Relaxed structures: CrV3C2N2

In CrV3C2N2, every Cr atom was replaced by Al, Ti, Zr or W. Each began in the structure of CrV3C2N2, and the atoms and the lattice relaxed within its symmetry.

CrV3C2N2 (P-6m2), spin-polarized, relaxed in PBEsol (GPAW):
{"group": "P-6m2", "cell": {"a": 2.741, "c": 10.573}, "sites": [["C", "2i", "2/3", "1/3", 0.371], ["Cr", "1a", 0, 0, 0], ["N", "2h", "1/3", "2/3", 0.1177], ["V", "1b", 0, 0, 0.5], ["V", "2g", 0, 0, 0.2471]]}

AlV3C2N2 (P-6m2), spin-polarized, unstable to distortion according to a learned potential, relaxed in r2SCAN (VASP) (doubtful):
{"group": "P-6m2", "cell": {"a": 2.839, "c": 10.385}, "sites": [["Al", "1a", 0, 0, 0], ["C", "2i", "2/3", "1/3", 0.372], ["N", "2h", "1/3", "2/3", 0.1214], ["V", "1b", 0, 0, 0.5], ["V", "2g", 0, 0, 0.249]]}

TiV3C2N2 (P-6m2), spin-polarized, relaxed in r2SCAN (VASP) (doubtful):
{"group": "P-6m2", "cell": {"a": 2.859, "c": 10.527}, "sites": [["C", "2i", "2/3", "1/3", 0.3737], ["N", "2h", "1/3", "2/3", 0.1303], ["Ti", "1a", 0, 0, 0], ["V", "1b", 0, 0, 0.5], ["V", "2g", 0, 0, 0.2521]]}

WV3C2N2 (P-6m2), spin-polarized, relaxed in r2SCAN (VASP) (doubtful):
{"group": "P-6m2", "cell": {"a": 2.854, "c": 10.737}, "sites": [["C", "2i", "2/3", "1/3", 0.3744], ["N", "2h", "1/3", "2/3", 0.1255], ["V", "1b", 0, 0, 0.5], ["V", "2g", 0, 0, 0.2581], ["W", "1a", 0, 0, 0]]}

WV3C2N2 (P-6m2), held on the lattice of CrV3C2N2, relaxed in PBEsol (GPAW):
{"group": "P-6m2", "cell": {"a": 2.741, "c": 10.573}, "sites": [["C", "2i", "2/3", "1/3", 0.3756], ["N", "2h", "1/3", "2/3", 0.1278], ["V", "1b", 0, 0, 0.5], ["V", "2g", 0, 0, 0.2565], ["W", "1a", 0, 0, 0]]}

WV3C2N2 (P-6m2), held on the lattice of CrV3C2N2, relaxed in r2SCAN (VASP):
{"group": "P-6m2", "cell": {"a": 2.804, "c": 10.426}, "sites": [["C", "2i", "2/3", "1/3", 0.3752], ["N", "2h", "1/3", "2/3", 0.1287], ["V", "1b", 0, 0, 0.5], ["V", "2g", 0, 0, 0.2578], ["W", "1a", 0, 0, 0]]}
